Relaxed structures: Ga2Al4AsBi5

Biaxial strain was applied to Ga2Al4AsBi5 in the (11-20) plane. Positive strain is tensile. Indices refer to the conventional cell of the ordered crystal (P3m1). The atoms and the rest of the lattice relaxed, so that the only stress is the imposed one.

Ga2Al4AsBi5 (P3m1), relaxed in PBEsol (VASP):
{"group": "P3m1", "cell": {"a": 4.413, "c": 21.554}, "sites": [["Al", "1a", 0, 0, 0.5111], ["Al", "1a", 0, 0, 0.9976], ["Al", "1b", "1/3", "2/3", 0.1695], ["Al", "1b", "1/3", "2/3", 0.6553], ["As", "1b", "1/3", "2/3", 0.5404], ["Bi", "1a", 0, 0, 0.3836], ["Bi", "1a", 0, 0, 0.8703], ["Bi", "1b", "1/3", "2/3", 0.0421], ["Bi", "1c", "2/3", "1/3", 0.2135], ["Bi", "1c", "2/3", "1/3", 0.7], ["Ga", "1c", "2/3", "1/3", 0.3403], ["Ga", "1c", "2/3", "1/3", 0.8263]]}

Ga2Al4AsBi5 (P3m1), relaxed in MS1 (VASP):
{"group": "P3m1", "cell": {"a": 4.43, "c": 21.648}, "sites": [["Al", "1a", 0, 0, 0.5111], ["Al", "1a", 0, 0, 0.9977], ["Al", "1b", "1/3", "2/3", 0.1707], ["Al", "1b", "1/3", "2/3", 0.6559], ["As", "1b", "1/3", "2/3", 0.5419], ["Bi", "1a", 0, 0, 0.3836], ["Bi", "1a", 0, 0, 0.8691], ["Bi", "1b", "1/3", "2/3", 0.0429], ["Bi", "1c", "2/3", "1/3", 0.2146], ["Bi", "1c", "2/3", "1/3", 0.6991], ["Ga", "1c", "2/3", "1/3", 0.3402], ["Ga", "1c", "2/3", "1/3", 0.8231]]}

Ga2Al4AsBi5 (P3m1), -2% biaxial strain in the (11-20) plane, relaxed in PBEsol (VASP):
{"group": "Cm", "cell": {"a": 7.49, "b": 4.481, "c": 21.122, "beta": 90.0}, "sites": [["Al", "2a", 0.3306, 0, 0.1701], ["Al", "2a", 0.3332, 0, 0.6555], ["Al", "2a", 0.4976, 0.5, 0.9981], ["Al", "2a", 0.4996, 0.5, 0.5119], ["As", "2a", 0.3351, 0, 0.5393], ["Bi", "2a", 0.0024, 0, 0.8698], ["Bi", "2a", 0.1684, 0.5, 0.2131], ["Bi", "2a", 0.1711, 0.5, 0.6994], ["Bi", "2a", 0.3355, 0, 0.0416], ["Bi", "2a", 0.4999, 0.5, 0.3833], ["Ga", "2a", 0.1623, 0.5, 0.3409], ["Ga", "2a", 0.1644, 0.5, 0.8268]]}

Ga2Al4AsBi5 (P3m1), -2% biaxial strain in the (11-20) plane, relaxed in r2SCAN (VASP):
{"group": "Cm", "cell": {"a": 7.502, "b": 4.481, "c": 21.196, "beta": 90.0}, "sites": [["Al", "2a", 0.3304, 0, 0.1698], ["Al", "2a", 0.3334, 0, 0.6558], ["Al", "2a", 0.4978, 0.5, 0.9982], ["Al", "2a", 0.4999, 0.5, 0.5113], ["As", "2a", 0.3347, 0, 0.5403], ["Bi", "2a", 0.0028, 0, 0.8702], ["Bi", "2a", 0.1679, 0.5, 0.2127], ["Bi", "2a", 0.171, 0.5, 0.6996], ["Bi", "2a", 0.3353, 0, 0.0417], ["Bi", "2a", 0.4995, 0.5, 0.3832], ["Ga", "2a", 0.1621, 0.5, 0.3403], ["Ga", "2a", 0.1652, 0.5, 0.8269]]}

Ga2Al4AsBi5 (P3m1), -1% biaxial strain in the (11-20) plane, relaxed in PBEsol (VASP):
{"group": "Cm", "cell": {"a": 7.567, "b": 4.448, "c": 21.338, "beta": 90.0}, "sites": [["Al", "2a", 0.3316, 0, 0.1698], ["Al", "2a", 0.3335, 0, 0.6554], ["Al", "2a", 0.4987, 0.5, 0.9979], ["Al", "2a", 0.4999, 0.5, 0.5115], ["As", "2a", 0.3342, 0, 0.5399], ["Bi", "2a", 0.0015, 0, 0.8701], ["Bi", "2a", 0.1672, 0.5, 0.2133], ["Bi", "2a", 0.1693, 0.5, 0.6997], ["Bi", "2a", 0.3344, 0, 0.0418], ["Bi", "2a", 0.4998, 0.5, 0.3835], ["Ga", "2a", 0.1642, 0.5, 0.3406], ["Ga", "2a", 0.1656, 0.5, 0.8266]]}

Ga2Al4AsBi5 (P3m1), +1% biaxial strain in the (11-20) plane, relaxed in PBEsol (VASP):
{"group": "Cm", "cell": {"a": 7.719, "b": 4.38, "c": 21.769, "beta": 90.0}, "sites": [["Al", "2a", 0.0004, 0, 0.4892], ["Al", "2a", 0.1654, 0.5, 0.8307], ["Al", "2a", 0.1663, 0.5, 0.3448], ["Al", "2a", 0.4988, 0.5, 0.0026], ["As", "2a", 0.1678, 0.5, 0.4591], ["Bi", "2a", 0.0014, 0, 0.1296], ["Bi", "2a", 0.1676, 0.5, 0.9577], ["Bi", "2a", 0.3341, 0, 0.7863], ["Bi", "2a", 0.3352, 0, 0.2998], ["Bi", "2a", 0.4998, 0.5, 0.6163], ["Ga", "2a", 0.331, 0, 0.66], ["Ga", "2a", 0.3322, 0, 0.174]]}

Ga2Al4AsBi5 (P3m1), +1% biaxial strain in the (11-20) plane, relaxed in r2SCAN (VASP):
{"group": "Cm", "cell": {"a": 7.732, "b": 4.39, "c": 21.845, "beta": 90.0}, "sites": [["Al", "2a", 0.0004, 0, 0.4895], ["Al", "2a", 0.1655, 0.5, 0.8309], ["Al", "2a", 0.1664, 0.5, 0.3446], ["Al", "2a", 0.4991, 0.5, 0.0024], ["As", "2a", 0.1674, 0.5, 0.4584], ["Bi", "2a", 0.0003, 0, 0.6164], ["Bi", "2a", 0.0009, 0, 0.1293], ["Bi", "2a", 0.1677, 0.5, 0.9578], ["Bi", "2a", 0.334, 0, 0.7867], ["Bi", "2a", 0.3351, 0, 0.2998], ["Ga", "2a", 0.3317, 0, 0.6603], ["Ga", "2a", 0.3318, 0, 0.1739]]}

Ga2Al4AsBi5 (P3m1), +2% biaxial strain in the (11-20) plane, relaxed in PBEsol (VASP) (doubtful):
{"group": "Cm", "cell": {"a": 7.796, "b": 4.346, "c": 21.985, "beta": 90.0}, "sites": [["Al", "2a", 0.0006, 0, 0.4891], ["Al", "2a", 0.1641, 0.5, 0.8312], ["Al", "2a", 0.1662, 0.5, 0.345], ["Al", "2a", 0.4978, 0.5, 0.0028], ["As", "2a", 0.1686, 0.5, 0.4586], ["Bi", "2a", 0, 0, 0.616], ["Bi", "2a", 0.0022, 0, 0.1294], ["Bi", "2a", 0.1684, 0.5, 0.9577], ["Bi", "2a", 0.3351, 0, 0.7861], ["Bi", "2a", 0.3371, 0, 0.2995], ["Ga", "2a", 0.3288, 0, 0.6604], ["Ga", "2a", 0.331, 0, 0.1742]]}

Ga2Al4AsBi5 (P3m1), +2% biaxial strain in the (11-20) plane, relaxed in r2SCAN (VASP):
{"group": "Cm", "cell": {"a": 7.808, "b": 4.368, "c": 22.061, "beta": 90.0}, "sites": [["Al", "2a", 0.0007, 0, 0.4897], ["Al", "2a", 0.1647, 0.5, 0.831], ["Al", "2a", 0.1656, 0.5, 0.3447], ["Al", "2a", 0.4982, 0.5, 0.0026], ["As", "2a", 0.1676, 0.5, 0.458], ["Bi", "2a", 0.0008, 0, 0.6164], ["Bi", "2a", 0.0017, 0, 0.1292], ["Bi", "2a", 0.1681, 0.5, 0.9577], ["Bi", "2a", 0.3346, 0, 0.7866], ["Bi", "2a", 0.3356, 0, 0.2996], ["Ga", "2a", 0.3311, 0, 0.6605], ["Ga", "2a", 0.3314, 0, 0.174]]}

Ga2Al4AsBi5 (P3m1), +2% biaxial strain in the (11-20) plane, relaxed in MS1 (VASP):
{"group": "Cm", "cell": {"a": 7.834, "b": 4.375, "c": 22.046, "beta": 90.0}, "sites": [["Al", "2a", 0.0012, 0, 0.0031], ["Al", "2a", 0.0021, 0, 0.4897], ["Al", "2a", 0.1658, 0.5, 0.8304], ["Al", "2a", 0.1688, 0.5, 0.3448], ["As", "2a", 0.1694, 0.5, 0.4581], ["Bi", "2a", 0.0005, 0, 0.1305], ["Bi", "2a", 0.1712, 0.5, 0.9578], ["Bi", "2a", 0.3353, 0, 0.7853], ["Bi", "2a", 0.3389, 0, 0.3], ["Bi", "2a", 0.4942, 0.5, 0.6163], ["Ga", "2a", 0.3233, 0, 0.659], ["Ga", "2a", 0.3293, 0, 0.1751]]}

Ga2Al4AsBi5 (P3m1), +2% biaxial strain in the (11-20) plane, other dimensions held, relaxed in PBEsol (VASP):
{"group": "Cm", "cell": {"a": 7.796, "b": 4.413, "c": 21.985, "beta": 90.0}, "sites": [["Al", "2a", 0.0006, 0, 0.4893], ["Al", "2a", 0.1653, 0.5, 0.8307], ["Al", "2a", 0.1659, 0.5, 0.3448], ["Al", "2a", 0.4985, 0.5, 0.0026], ["As", "2a", 0.1678, 0.5, 0.4587], ["Bi", "2a", 0.0004, 0, 0.6164], ["Bi", "2a", 0.0012, 0, 0.1296], ["Bi", "2a", 0.1675, 0.5, 0.9578], ["Bi", "2a", 0.3342, 0, 0.7864], ["Bi", "2a", 0.3349, 0, 0.2998], ["Ga", "2a", 0.3316, 0, 0.66], ["Ga", "2a", 0.332, 0, 0.174]]}

Ga2Al4AsBi5 (P3m1), +2% biaxial strain in the (11-20) plane, other dimensions held, relaxed in r2SCAN (VASP):
{"group": "Cm", "cell": {"a": 7.808, "b": 4.42, "c": 22.061, "beta": 90.0}, "sites": [["Al", "2a", 0.0006, 0, 0.4896], ["Al", "2a", 0.1654, 0.5, 0.8309], ["Al", "2a", 0.166, 0.5, 0.3446], ["Al", "2a", 0.4988, 0.5, 0.0024], ["As", "2a", 0.1673, 0.5, 0.458], ["Bi", "2a", 0.0005, 0, 0.6165], ["Bi", "2a", 0.001, 0, 0.1293], ["Bi", "2a", 0.1676, 0.5, 0.9578], ["Bi", "2a", 0.3342, 0, 0.7867], ["Bi", "2a", 0.335, 0, 0.2998], ["Ga", "2a", 0.3317, 0, 0.1739], ["Ga", "2a", 0.3319, 0, 0.6603]]}
